Relaxed structures: PtAgCuAl9

In PtAgCuAl9, one Al atom in 36 (site 9 of 9) was replaced by Zn, Ga or Pb. All runs used one cell of 48 atoms, in which the atoms and the lattice relaxed.

PtAgCuAl9 (P4mm), relaxed in r2SCAN+rVV10:
{"group": "P4mm", "cell": {"a": 2.807, "c": 23.289}, "sites": [["Ag", "1a", 0, 0, 0.0013], ["Al", "1a", 0, 0, 0.1756], ["Al", "1a", 0, 0, 0.4978], ["Al", "1a", 0, 0, 0.8265], ["Al", "1b", 0.5, 0.5, 0.0879], ["Al", "1b", 0.5, 0.5, 0.2648], ["Al", "1b", 0.5, 0.5, 0.4082], ["Al", "1b", 0.5, 0.5, 0.5859], ["Al", "1b", 0.5, 0.5, 0.7388], ["Al", "1b", 0.5, 0.5, 0.9143], ["Cu", "1a", 0, 0, 0.3362], ["Pt", "1a", 0, 0, 0.6626]]}

PtAgCuAl9 (P4mm), relaxed in HSE06:
{"group": "P4mm", "cell": {"a": 2.824, "c": 23.52}, "sites": [["Ag", "1a", 0, 0, 0.0007], ["Al", "1a", 0, 0, 0.1752], ["Al", "1a", 0, 0, 0.4992], ["Al", "1a", 0, 0, 0.8256], ["Al", "1b", 0.5, 0.5, 0.0875], ["Al", "1b", 0.5, 0.5, 0.2644], ["Al", "1b", 0.5, 0.5, 0.4096], ["Al", "1b", 0.5, 0.5, 0.5872], ["Al", "1b", 0.5, 0.5, 0.7379], ["Al", "1b", 0.5, 0.5, 0.9133], ["Cu", "1a", 0, 0, 0.3367], ["Pt", "1a", 0, 0, 0.6628]]}

Zn substituting for Al (site 9 of 9) in PtAgCuAl9 (P4mm), 1 in 36, relaxed in r2SCAN:
{"group": "I4mm", "cell": {"a": 5.62, "c": 46.635}, "sites": [["Ag", "8c", 0.2497, 0.2497, 0.2496], ["Al", "2a", 0, 0, 0.0458], ["Al", "2a", 0, 0, 0.1176], ["Al", "2a", 0, 0, 0.2063], ["Al", "2a", 0, 0, 0.3803], ["Al", "2a", 0, 0, 0.457], ["Al", "2a", 0, 0, 0.5458], ["Al", "2a", 0, 0, 0.6176], ["Al", "2a", 0, 0, 0.7061], ["Al", "2a", 0, 0, 0.7929], ["Al", "2a", 0, 0, 0.8804], ["Al", "2a", 0, 0, 0.957], ["Al", "4b", 0, 0.5, 0.0458], ["Al", "4b", 0, 0.5, 0.1176], ["Al", "4b", 0, 0.5, 0.2061], ["Al", "4b", 0, 0.5, 0.293], ["Al", "4b", 0, 0.5, 0.3803], ["Al", "4b", 0, 0.5, 0.457], ["Al", "8c", 0.2498, 0.2498, 0.3365], ["Al", "8c", 0.2499, 0.2499, 0.1623], ["Al", "8c", 0.2499, 0.2499, 0.501], ["Cu", "8c", 0.2499, 0.2499, 0.0818], ["Pt", "8c", 0.2499, 0.2499, 0.4187], ["Zn", "2a", 0, 0, 0.2943]]}

Zn substituting for Al (site 9 of 9) in PtAgCuAl9 (P4mm), 1 in 36, relaxed in PBEsol:
{"group": "I4mm", "cell": {"a": 5.631, "c": 46.516}, "sites": [["Ag", "8c", 0.2496, 0.2496, 0.2496], ["Al", "2a", 0, 0, 0.0462], ["Al", "2a", 0, 0, 0.1177], ["Al", "2a", 0, 0, 0.207], ["Al", "2a", 0, 0, 0.3802], ["Al", "2a", 0, 0, 0.4566], ["Al", "2a", 0, 0, 0.5462], ["Al", "2a", 0, 0, 0.6177], ["Al", "2a", 0, 0, 0.7069], ["Al", "2a", 0, 0, 0.7922], ["Al", "2a", 0, 0, 0.8802], ["Al", "2a", 0, 0, 0.9566], ["Al", "4b", 0, 0.5, 0.0462], ["Al", "4b", 0, 0.5, 0.1177], ["Al", "4b", 0, 0.5, 0.2069], ["Al", "4b", 0, 0.5, 0.2922], ["Al", "4b", 0, 0.5, 0.3802], ["Al", "4b", 0, 0.5, 0.4566], ["Al", "8c", 0.2496, 0.2496, 0.3361], ["Al", "8c", 0.2499, 0.2499, 0.1627], ["Al", "8c", 0.25, 0.25, 0.501], ["Cu", "8c", 0.2499, 0.2499, 0.0821], ["Pt", "8c", 0.2499, 0.2499, 0.4184], ["Zn", "2a", 0, 0, 0.2935]]}

Zn substituting for Al (site 9 of 9) in PtAgCuAl9 (P4mm), 1 in 36, relaxed in r2SCAN+rVV10:
{"group": "I4mm", "cell": {"a": 5.607, "c": 46.549}, "sites": [["Ag", "8c", 0.2497, 0.2497, 0.2496], ["Al", "2a", 0, 0, 0.0458], ["Al", "2a", 0, 0, 0.1177], ["Al", "2a", 0, 0, 0.2064], ["Al", "2a", 0, 0, 0.3802], ["Al", "2a", 0, 0, 0.4569], ["Al", "2a", 0, 0, 0.5458], ["Al", "2a", 0, 0, 0.6177], ["Al", "2a", 0, 0, 0.7063], ["Al", "2a", 0, 0, 0.7928], ["Al", "2a", 0, 0, 0.8803], ["Al", "2a", 0, 0, 0.9569], ["Al", "4b", 0, 0.5, 0.0458], ["Al", "4b", 0, 0.5, 0.1177], ["Al", "4b", 0, 0.5, 0.2063], ["Al", "4b", 0, 0.5, 0.2929], ["Al", "4b", 0, 0.5, 0.3802], ["Al", "4b", 0, 0.5, 0.4569], ["Al", "8c", 0.2497, 0.2497, 0.3364], ["Al", "8c", 0.2499, 0.2499, 0.1624], ["Al", "8c", 0.25, 0.25, 0.501], ["Cu", "8c", 0.2499, 0.2499, 0.0819], ["Pt", "8c", 0.2499, 0.2499, 0.4186], ["Zn", "2a", 0, 0, 0.2941]]}

Zn substituting for Al (site 9 of 9) in PtAgCuAl9 (P4mm), 1 in 36, relaxed in HSE06:
{"group": "I4mm", "cell": {"a": 5.644, "c": 47.018}, "sites": [["Ag", "8c", 0.2499, 0.2499, 0.2498], ["Al", "2a", 0, 0, 0.0451], ["Al", "2a", 0, 0, 0.1179], ["Al", "2a", 0, 0, 0.2066], ["Al", "2a", 0, 0, 0.3807], ["Al", "2a", 0, 0, 0.4563], ["Al", "2a", 0, 0, 0.5451], ["Al", "2a", 0, 0, 0.6179], ["Al", "2a", 0, 0, 0.7064], ["Al", "2a", 0, 0, 0.7933], ["Al", "2a", 0, 0, 0.8808], ["Al", "2a", 0, 0, 0.9563], ["Al", "4b", 0, 0.5, 0.0451], ["Al", "4b", 0, 0.5, 0.1179], ["Al", "4b", 0, 0.5, 0.2064], ["Al", "4b", 0, 0.5, 0.2935], ["Al", "4b", 0, 0.5, 0.3807], ["Al", "4b", 0, 0.5, 0.4563], ["Al", "8c", 0.2499, 0.2499, 0.3369], ["Al", "8c", 0.2499, 0.2499, 0.1626], ["Al", "8c", 0.2499, 0.2499, 0.5003], ["Cu", "8c", 0.25, 0.25, 0.0817], ["Pt", "8c", 0.2499, 0.2499, 0.4185], ["Zn", "2a", 0, 0, 0.2943]]}

Ga substituting for Al (site 9 of 9) in PtAgCuAl9 (P4mm), 1 in 36, relaxed in r2SCAN:
{"group": "I4mm", "cell": {"a": 5.624, "c": 46.697}, "sites": [["Ag", "8c", 0.2495, 0.2495, 0.749], ["Al", "2a", 0, 0, 0.0458], ["Al", "2a", 0, 0, 0.1174], ["Al", "2a", 0, 0, 0.2058], ["Al", "2a", 0, 0, 0.3806], ["Al", "2a", 0, 0, 0.4572], ["Al", "2a", 0, 0, 0.5459], ["Al", "2a", 0, 0, 0.6175], ["Al", "2a", 0, 0, 0.7057], ["Al", "2a", 0, 0, 0.7928], ["Al", "2a", 0, 0, 0.8809], ["Al", "2a", 0, 0, 0.9571], ["Al", "4b", 0, 0.5, 0.0458], ["Al", "4b", 0, 0.5, 0.1175], ["Al", "4b", 0, 0.5, 0.2057], ["Al", "4b", 0, 0.5, 0.2929], ["Al", "4b", 0, 0.5, 0.3808], ["Al", "4b", 0, 0.5, 0.4571], ["Al", "8c", 0.2488, 0.2488, 0.8371], ["Al", "8c", 0.2499, 0.2499, 0.162], ["Al", "8c", 0.2499, 0.2499, 0.5011], ["Cu", "8c", 0.2499, 0.2499, 0.0818], ["Ga", "2a", 0, 0, 0.2941], ["Pt", "8c", 0.2498, 0.2498, 0.4188]]}

Ga substituting for Al (site 9 of 9) in PtAgCuAl9 (P4mm), 1 in 36, relaxed in PBEsol:
{"group": "I4mm", "cell": {"a": 5.641, "c": 46.519}, "sites": [["Ag", "8c", 0.2496, 0.2496, 0.7491], ["Al", "2a", 0, 0, 0.0462], ["Al", "2a", 0, 0, 0.1174], ["Al", "2a", 0, 0, 0.2066], ["Al", "2a", 0, 0, 0.3805], ["Al", "2a", 0, 0, 0.4569], ["Al", "2a", 0, 0, 0.5462], ["Al", "2a", 0, 0, 0.6175], ["Al", "2a", 0, 0, 0.7065], ["Al", "2a", 0, 0, 0.792], ["Al", "2a", 0, 0, 0.8809], ["Al", "2a", 0, 0, 0.9568], ["Al", "4b", 0, 0.5, 0.0462], ["Al", "4b", 0, 0.5, 0.1175], ["Al", "4b", 0, 0.5, 0.2066], ["Al", "4b", 0, 0.5, 0.2922], ["Al", "4b", 0, 0.5, 0.3807], ["Al", "4b", 0, 0.5, 0.4568], ["Al", "8c", 0.2489, 0.2489, 0.8367], ["Al", "8c", 0.2499, 0.2499, 0.1624], ["Al", "8c", 0.25, 0.25, 0.0011], ["Cu", "8c", 0.25, 0.25, 0.582], ["Ga", "2a", 0, 0, 0.2933], ["Pt", "8c", 0.2498, 0.2498, 0.4186]]}

Ga substituting for Al (site 9 of 9) in PtAgCuAl9 (P4mm), 1 in 36, relaxed in r2SCAN+rVV10:
{"group": "I4mm", "cell": {"a": 5.612, "c": 46.617}, "sites": [["Ag", "8c", 0.2495, 0.2495, 0.7491], ["Al", "2a", 0, 0, 0.0459], ["Al", "2a", 0, 0, 0.1175], ["Al", "2a", 0, 0, 0.2059], ["Al", "2a", 0, 0, 0.3805], ["Al", "2a", 0, 0, 0.4572], ["Al", "2a", 0, 0, 0.5459], ["Al", "2a", 0, 0, 0.6175], ["Al", "2a", 0, 0, 0.7058], ["Al", "2a", 0, 0, 0.7927], ["Al", "2a", 0, 0, 0.8808], ["Al", "2a", 0, 0, 0.9571], ["Al", "4b", 0, 0.5, 0.0458], ["Al", "4b", 0, 0.5, 0.1175], ["Al", "4b", 0, 0.5, 0.2059], ["Al", "4b", 0, 0.5, 0.2928], ["Al", "4b", 0, 0.5, 0.3807], ["Al", "4b", 0, 0.5, 0.4571], ["Al", "8c", 0.2489, 0.2489, 0.837], ["Al", "8c", 0.2499, 0.2499, 0.1621], ["Al", "8c", 0.25, 0.25, 0.0011], ["Cu", "8c", 0.25, 0.25, 0.5818], ["Ga", "2a", 0, 0, 0.2939], ["Pt", "8c", 0.2498, 0.2498, 0.4188]]}

Ga substituting for Al (site 9 of 9) in PtAgCuAl9 (P4mm), 1 in 36, relaxed in HSE06:
{"group": "I4mm", "cell": {"a": 5.647, "c": 47.087}, "sites": [["Ag", "8c", 0.2495, 0.2495, 0.7494], ["Al", "2a", 0, 0, 0.0451], ["Al", "2a", 0, 0, 0.1178], ["Al", "2a", 0, 0, 0.2062], ["Al", "2a", 0, 0, 0.3809], ["Al", "2a", 0, 0, 0.4565], ["Al", "2a", 0, 0, 0.5452], ["Al", "2a", 0, 0, 0.6178], ["Al", "2a", 0, 0, 0.706], ["Al", "2a", 0, 0, 0.7931], ["Al", "2a", 0, 0, 0.8813], ["Al", "2a", 0, 0, 0.9564], ["Al", "4b", 0, 0.5, 0.0452], ["Al", "4b", 0, 0.5, 0.1178], ["Al", "4b", 0, 0.5, 0.2061], ["Al", "4b", 0, 0.5, 0.2933], ["Al", "4b", 0, 0.5, 0.3811], ["Al", "4b", 0, 0.5, 0.4564], ["Al", "8c", 0.2487, 0.2487, 0.8375], ["Al", "8c", 0.2498, 0.2498, 0.1623], ["Al", "8c", 0.25, 0.25, 0.5004], ["Cu", "8c", 0.2499, 0.2499, 0.0817], ["Ga", "2a", 0, 0, 0.2943], ["Pt", "8c", 0.2498, 0.2498, 0.4186]]}

Pb substituting for Al (site 9 of 9) in PtAgCuAl9 (P4mm), 1 in 36, relaxed in r2SCAN:
{"group": "I4mm", "cell": {"a": 5.66, "c": 47.0}, "sites": [["Ag", "8c", 0.2451, 0.2451, 0.7463], ["Al", "2a", 0, 0, 0.0458], ["Al", "2a", 0, 0, 0.1163], ["Al", "2a", 0, 0, 0.2043], ["Al", "2a", 0, 0, 0.3821], ["Al", "2a", 0, 0, 0.4581], ["Al", "2a", 0, 0, 0.5459], ["Al", "2a", 0, 0, 0.6164], ["Al", "2a", 0, 0, 0.7034], ["Al", "2a", 0, 0, 0.793], ["Al", "2a", 0, 0, 0.8834], ["Al", "2a", 0, 0, 0.9579], ["Al", "4b", 0, 0.5, 0.0458], ["Al", "4b", 0, 0.5, 0.1164], ["Al", "4b", 0, 0.5, 0.204], ["Al", "4b", 0, 0.5, 0.2941], ["Al", "4b", 0, 0.5, 0.3829], ["Al", "4b", 0, 0.5, 0.458], ["Al", "8c", 0.2433, 0.2433, 0.84], ["Al", "8c", 0.2495, 0.2495, 0.1606], ["Al", "8c", 0.25, 0.25, 0.0015], ["Cu", "8c", 0.25, 0.25, 0.5813], ["Pb", "2a", 0, 0, 0.2926], ["Pt", "8c", 0.2496, 0.2496, 0.42]]}

Pb substituting for Al (site 9 of 9) in PtAgCuAl9 (P4mm), 1 in 36, relaxed in PBEsol:
{"group": "I4mm", "cell": {"a": 5.676, "c": 46.802}, "sites": [["Ag", "8c", 0.2452, 0.2452, 0.7466], ["Al", "2a", 0, 0, 0.0462], ["Al", "2a", 0, 0, 0.1164], ["Al", "2a", 0, 0, 0.2053], ["Al", "2a", 0, 0, 0.382], ["Al", "2a", 0, 0, 0.4577], ["Al", "2a", 0, 0, 0.5462], ["Al", "2a", 0, 0, 0.6165], ["Al", "2a", 0, 0, 0.7043], ["Al", "2a", 0, 0, 0.7919], ["Al", "2a", 0, 0, 0.8834], ["Al", "2a", 0, 0, 0.9575], ["Al", "4b", 0, 0.5, 0.0461], ["Al", "4b", 0, 0.5, 0.1165], ["Al", "4b", 0, 0.5, 0.205], ["Al", "4b", 0, 0.5, 0.2925], ["Al", "4b", 0, 0.5, 0.3827], ["Al", "4b", 0, 0.5, 0.4576], ["Al", "8c", 0.2428, 0.2428, 0.8396], ["Al", "8c", 0.2494, 0.2494, 0.1611], ["Al", "8c", 0.25, 0.25, 0.0014], ["Cu", "8c", 0.2499, 0.2499, 0.5815], ["Pb", "2a", 0, 0, 0.2925], ["Pt", "8c", 0.2495, 0.2495, 0.4197]]}

Pb substituting for Al (site 9 of 9) in PtAgCuAl9 (P4mm), 1 in 36, relaxed in r2SCAN+rVV10:
{"group": "I4mm", "cell": {"a": 5.647, "c": 46.917}, "sites": [["Ag", "8c", 0.2452, 0.2452, 0.7464], ["Al", "2a", 0, 0, 0.0459], ["Al", "2a", 0, 0, 0.1164], ["Al", "2a", 0, 0, 0.2044], ["Al", "2a", 0, 0, 0.382], ["Al", "2a", 0, 0, 0.4581], ["Al", "2a", 0, 0, 0.5459], ["Al", "2a", 0, 0, 0.6165], ["Al", "2a", 0, 0, 0.7035], ["Al", "2a", 0, 0, 0.7929], ["Al", "2a", 0, 0, 0.8832], ["Al", "2a", 0, 0, 0.9579], ["Al", "4b", 0, 0.5, 0.0458], ["Al", "4b", 0, 0.5, 0.1165], ["Al", "4b", 0, 0.5, 0.2041], ["Al", "4b", 0, 0.5, 0.2938], ["Al", "4b", 0, 0.5, 0.3827], ["Al", "4b", 0, 0.5, 0.458], ["Al", "8c", 0.2434, 0.2434, 0.8399], ["Al", "8c", 0.2495, 0.2495, 0.1607], ["Al", "8c", 0.2499, 0.2499, 0.0015], ["Cu", "8c", 0.2499, 0.2499, 0.5813], ["Pb", "2a", 0, 0, 0.2925], ["Pt", "8c", 0.2496, 0.2496, 0.4199]]}

Pb substituting for Al (site 9 of 9) in PtAgCuAl9 (P4mm), 1 in 36, relaxed in HSE06:
{"group": "I4mm", "cell": {"a": 5.684, "c": 47.358}, "sites": [["Ag", "8c", 0.2455, 0.2455, 0.7467], ["Al", "2a", 0, 0, 0.0451], ["Al", "2a", 0, 0, 0.1166], ["Al", "2a", 0, 0, 0.2047], ["Al", "2a", 0, 0, 0.3825], ["Al", "2a", 0, 0, 0.4574], ["Al", "2a", 0, 0, 0.5452], ["Al", "2a", 0, 0, 0.6168], ["Al", "2a", 0, 0, 0.7038], ["Al", "2a", 0, 0, 0.7933], ["Al", "2a", 0, 0, 0.8837], ["Al", "2a", 0, 0, 0.9573], ["Al", "4b", 0, 0.5, 0.0451], ["Al", "4b", 0, 0.5, 0.1168], ["Al", "4b", 0, 0.5, 0.2044], ["Al", "4b", 0, 0.5, 0.2943], ["Al", "4b", 0, 0.5, 0.3832], ["Al", "4b", 0, 0.5, 0.4573], ["Al", "8c", 0.2435, 0.2435, 0.8403], ["Al", "8c", 0.2494, 0.2494, 0.161], ["Al", "8c", 0.25, 0.25, 0.0008], ["Cu", "8c", 0.25, 0.25, 0.5811], ["Pb", "2a", 0, 0, 0.2928], ["Pt", "8c", 0.2496, 0.2496, 0.4197]]}
